Relaxed structures: NbRuIr2

In NbRuIr2, one Ir atom in 16 was replaced by Co, Ni or Ag. All runs used one cell of 32 atoms, in which the atoms and the lattice relaxed.

NbRuIr2 (P4/mmm), relaxed in HSE06:
{"group": "P4/mmm", "cell": {"a": 3.856, "c": 3.894}, "sites": [["Ir", "2e", 0, 0.5, 0.5], ["Nb", "1a", 0, 0, 0], ["Ru", "1c", 0.5, 0.5, 0]]}

NbRuIr2 (P4/mmm), relaxed in HISS:
{"group": "P4/mmm", "cell": {"a": 3.847, "c": 3.88}, "sites": [["Ir", "2e", 0, 0.5, 0.5], ["Nb", "1a", 0, 0, 0], ["Ru", "1c", 0.5, 0.5, 0]]}

Co substituting for Ir in NbRuIr2 (P4/mmm), 1 in 16, relaxed in r2SCAN:
{"group": "Fmmm", "cell": {"a": 7.801, "b": 15.47, "c": 15.476}, "sites": [["Co", "4b", 0, 0, 0.5], ["Ir", "4a", 0, 0, 0], ["Ir", "8c", 0, 0.25, 0.25], ["Ir", "8h", 0, 0.2498, 0], ["Ir", "8i", 0, 0, 0.2497], ["Ir", "16m", 0, 0.1238, 0.3763], ["Ir", "16m", 0, 0.1248, 0.125], ["Nb", "16j", 0.25, 0.25, 0.125], ["Nb", "16n", 0.2473, 0, 0.3765], ["Ru", "16k", 0.25, 0.1249, 0.25], ["Ru", "16o", 0.2477, 0.1237, 0.5]]}

Co substituting for Ir in NbRuIr2 (P4/mmm), 1 in 16, relaxed in PBEsol:
{"group": "Fmmm", "cell": {"a": 7.76, "b": 15.401, "c": 15.403}, "sites": [["Co", "4b", 0, 0, 0.5], ["Ir", "4a", 0, 0, 0], ["Ir", "8c", 0, 0.25, 0.25], ["Ir", "8h", 0, 0.2497, 0], ["Ir", "8i", 0, 0, 0.2497], ["Ir", "16m", 0, 0.1237, 0.3761], ["Ir", "16m", 0, 0.125, 0.1247], ["Nb", "16k", 0.25, 0.1249, 0.25], ["Nb", "16o", 0.2471, 0.1235, 0.5], ["Ru", "16j", 0.25, 0.25, 0.1248], ["Ru", "16n", 0.2477, 0, 0.3761]]}

Co substituting for Ir in NbRuIr2 (P4/mmm), 1 in 16, relaxed in HSE06:
{"group": "Fmmm", "cell": {"a": 7.775, "b": 15.371, "c": 15.392}, "sites": [["Co", "4b", 0, 0, 0.5], ["Ir", "4a", 0, 0, 0], ["Ir", "8c", 0, 0.25, 0.25], ["Ir", "8h", 0, 0.2499, 0], ["Ir", "8i", 0, 0, 0.2496], ["Ir", "16m", 0, 0.1237, 0.3762], ["Ir", "16m", 0, 0.1248, 0.1249], ["Nb", "16j", 0.25, 0.25, 0.1249], ["Nb", "16n", 0.2478, 0, 0.3761], ["Ru", "16k", 0.25, 0.1248, 0.25], ["Ru", "16o", 0.248, 0.1237, 0.5]]}

Ni substituting for Ir in NbRuIr2 (P4/mmm), 1 in 16, relaxed in r2SCAN:
{"group": "Fmmm", "cell": {"a": 7.815, "b": 15.454, "c": 15.481}, "sites": [["Ir", "4b", 0, 0, 0.5], ["Ir", "8c", 0, 0.25, 0.25], ["Ir", "8h", 0, 0.2498, 0.5], ["Ir", "8i", 0, 0, 0.2502], ["Ir", "16m", 0, 0.1239, 0.1237], ["Ir", "16m", 0, 0.1246, 0.375], ["Nb", "16j", 0.25, 0.25, 0.1247], ["Nb", "16n", 0.2494, 0, 0.1244], ["Ni", "4a", 0, 0, 0], ["Ru", "16k", 0.25, 0.1247, 0.25], ["Ru", "16o", 0.2481, 0.124, 0]]}

Ni substituting for Ir in NbRuIr2 (P4/mmm), 1 in 16, relaxed in PBEsol:
{"group": "Fmmm", "cell": {"a": 7.772, "b": 15.388, "c": 15.407}, "sites": [["Ir", "4b", 0, 0, 0.5], ["Ir", "8c", 0, 0.25, 0.25], ["Ir", "8h", 0, 0.2497, 0.5], ["Ir", "8i", 0, 0, 0.2502], ["Ir", "16m", 0, 0.1242, 0.1238], ["Ir", "16m", 0, 0.1246, 0.375], ["Nb", "16j", 0.25, 0.25, 0.1247], ["Nb", "16n", 0.249, 0, 0.1242], ["Ni", "4a", 0, 0, 0], ["Ru", "16k", 0.25, 0.1247, 0.25], ["Ru", "16o", 0.248, 0.1242, 0]]}

Ni substituting for Ir in NbRuIr2 (P4/mmm), 1 in 16, relaxed in HSE06:
{"group": "Fmmm", "cell": {"a": 7.79, "b": 15.357, "c": 15.394}, "sites": [["Ir", "4a", 0, 0, 0], ["Ir", "8c", 0, 0.25, 0.25], ["Ir", "8h", 0, 0.2498, 0], ["Ir", "8i", 0, 0, 0.2496], ["Ir", "16m", 0, 0.1237, 0.3763], ["Ir", "16m", 0, 0.1247, 0.125], ["Nb", "16j", 0.25, 0.25, 0.1248], ["Nb", "16n", 0.2498, 0, 0.1249], ["Ni", "4b", 0, 0, 0.5], ["Ru", "16k", 0.25, 0.1247, 0.25], ["Ru", "16o", 0.2485, 0.1241, 0.5]]}

Ag substituting for Ir in NbRuIr2 (P4/mmm), 1 in 16, relaxed in r2SCAN:
{"group": "Fmmm", "cell": {"a": 7.851, "b": 15.488, "c": 15.551}, "sites": [["Ag", "4b", 0, 0, 0.5], ["Ir", "4a", 0, 0, 0], ["Ir", "8c", 0, 0.25, 0.25], ["Ir", "8h", 0, 0.2493, 0.5], ["Ir", "8i", 0, 0, 0.2505], ["Ir", "16m", 0, 0.1248, 0.1251], ["Ir", "16m", 0, 0.126, 0.3743], ["Nb", "16j", 0.25, 0.25, 0.1245], ["Nb", "16n", 0.2439, 0, 0.1275], ["Ru", "16k", 0.25, 0.1247, 0.25], ["Ru", "16o", 0.2482, 0.1261, 0]]}

Ag substituting for Ir in NbRuIr2 (P4/mmm), 1 in 16, relaxed in PBEsol:
{"group": "Fmmm", "cell": {"a": 7.807, "b": 15.418, "c": 15.477}, "sites": [["Ag", "4a", 0, 0, 0], ["Ir", "4b", 0, 0, 0.5], ["Ir", "8c", 0, 0.25, 0.25], ["Ir", "8h", 0, 0.2492, 0], ["Ir", "8i", 0, 0, 0.2495], ["Ir", "16m", 0, 0.1248, 0.3749], ["Ir", "16m", 0, 0.1261, 0.1257], ["Nb", "16j", 0.25, 0.25, 0.1245], ["Nb", "16n", 0.2445, 0, 0.3727], ["Ru", "16k", 0.25, 0.1247, 0.25], ["Ru", "16o", 0.2483, 0.1261, 0.5]]}

Ag substituting for Ir in NbRuIr2 (P4/mmm), 1 in 16, relaxed in HSE06:
{"group": "Fmmm", "cell": {"a": 7.825, "b": 15.395, "c": 15.463}, "sites": [["Ag", "4a", 0, 0, 0], ["Ir", "4b", 0, 0, 0.5], ["Ir", "8c", 0, 0.25, 0.25], ["Ir", "8h", 0, 0.2496, 0], ["Ir", "8i", 0, 0, 0.2499], ["Ir", "16m", 0, 0.1248, 0.3748], ["Ir", "16m", 0, 0.1257, 0.1255], ["Nb", "16j", 0.25, 0.25, 0.1244], ["Nb", "16n", 0.2431, 0, 0.3721], ["Ru", "16k", 0.25, 0.1247, 0.25], ["Ru", "16o", 0.2481, 0.1262, 0.5]]}

Ag substituting for Ir in NbRuIr2 (P4/mmm), 1 in 16, relaxed in HISS:
{"group": "Fmmm", "cell": {"a": 7.801, "b": 15.344, "c": 15.429}, "sites": [["Ag", "4a", 0, 0, 0], ["Ir", "4b", 0, 0, 0.5], ["Ir", "8c", 0, 0.25, 0.25], ["Ir", "8h", 0, 0.2499, 0], ["Ir", "8i", 0, 0, 0.25], ["Ir", "16m", 0, 0.1249, 0.3748], ["Ir", "16m", 0, 0.1255, 0.1255], ["Nb", "16j", 0.25, 0.25, 0.1244], ["Nb", "16n", 0.2428, 0, 0.3719], ["Ru", "16k", 0.25, 0.1248, 0.25], ["Ru", "16o", 0.2481, 0.1261, 0.5]]}
